Relaxed structures: ZrNbMn

A uniaxial stress strained ZrNbMn along [001]. Positive strain is tensile. Indices refer to the conventional cell of the ordered crystal (Imma). On the tetragonal axes of the simpler crystal in which Mn and Nb aren't told apart, [001] is of the type <001>. The atoms and the rest of the lattice relaxed, so that the only stress is the imposed one.

ZrNbMn (Imma), -1.6% uniaxial strain along [001], spin-polarized, relaxed in PBE (VASP):
{"group": "Imma", "cell": {"a": 5.33, "b": 5.558, "c": 6.979}, "sites": [["Mn", "4c", 0.25, 0.25, 0.25], ["Nb", "4b", 0, 0, 0.5], ["Zr", "4e", 0, 0.25, 0.8867]]}

ZrNbMn (Imma), -0.8% uniaxial strain along [001], spin-polarized, relaxed in PBE (VASP):
{"group": "Imma", "cell": {"a": 5.315, "b": 5.539, "c": 7.036}, "sites": [["Mn", "4c", 0.25, 0.25, 0.25], ["Nb", "4b", 0, 0, 0.5], ["Zr", "4e", 0, 0.25, 0.8858]]}

ZrNbMn (Imma), +0.8% uniaxial strain along [001], spin-polarized, relaxed in PBE (VASP):
{"group": "Imma", "cell": {"a": 5.282, "b": 5.504, "c": 7.149}, "sites": [["Mn", "4c", 0.25, 0.25, 0.25], ["Nb", "4b", 0, 0, 0.5], ["Zr", "4e", 0, 0.25, 0.8843]]}

ZrNbMn (Imma), +1.6% uniaxial strain along [001], spin-polarized, relaxed in PBE (VASP):
{"group": "Imma", "cell": {"a": 5.262, "b": 5.49, "c": 7.206}, "sites": [["Mn", "4c", 0.25, 0.25, 0.25], ["Nb", "4b", 0, 0, 0.5], ["Zr", "4e", 0, 0.25, 0.8835]]}

ZrNbMn (Imma), +1.6% uniaxial strain along [001], other dimensions held, spin-polarized, relaxed in PBE (VASP):
{"group": "Imma", "cell": {"a": 5.299, "b": 5.521, "c": 7.206}, "sites": [["Mn", "4c", 0.25, 0.25, 0.25], ["Nb", "4b", 0, 0, 0.5], ["Zr", "4e", 0, 0.25, 0.8839]]}
